Relaxed structures: Nd3SrN

In Nd3SrN, every Sr atom was replaced by Ge, Sn or Ba. Each began in the structure of Nd3SrN, and the atoms and the lattice relaxed within its symmetry.

Nd3SrN (Pm-3m), spin-polarized, relaxed in r2SCAN (VASP) (doubtful: the run may have ended in a false, metastable or unconverged electronic or spin state):
{"group": "Pm-3m", "cell": {"a": 5.262}, "sites": [["N", "1b", 0.5, 0.5, 0.5], ["Nd", "3c", 0, 0.5, 0.5], ["Sr", "1a", 0, 0, 0]]}

Nd3SnN (Pm-3m), spin-polarized, relaxed in PBEsol (our DFT code):
{"group": "Pm-3m", "cell": {"a": 4.866}, "sites": [["N", "1b", 0.5, 0.5, 0.5], ["Nd", "3c", 0, 0.5, 0.5], ["Sn", "1a", 0, 0, 0]]}

Nd3SnN (Pm-3m), spin-polarized, relaxed in r2SCAN (VASP):
{"group": "Pm-3m", "cell": {"a": 4.984}, "sites": [["N", "1b", 0.5, 0.5, 0.5], ["Nd", "3c", 0, 0.5, 0.5], ["Sn", "1a", 0, 0, 0]]}

Nd3BaN (Pm-3m), spin-polarized, unstable to distortion according to a learned potential, relaxed in r2SCAN (VASP):
{"group": "Pm-3m", "cell": {"a": 5.229}, "sites": [["Ba", "1a", 0, 0, 0], ["N", "1b", 0.5, 0.5, 0.5], ["Nd", "3c", 0, 0.5, 0.5]]}
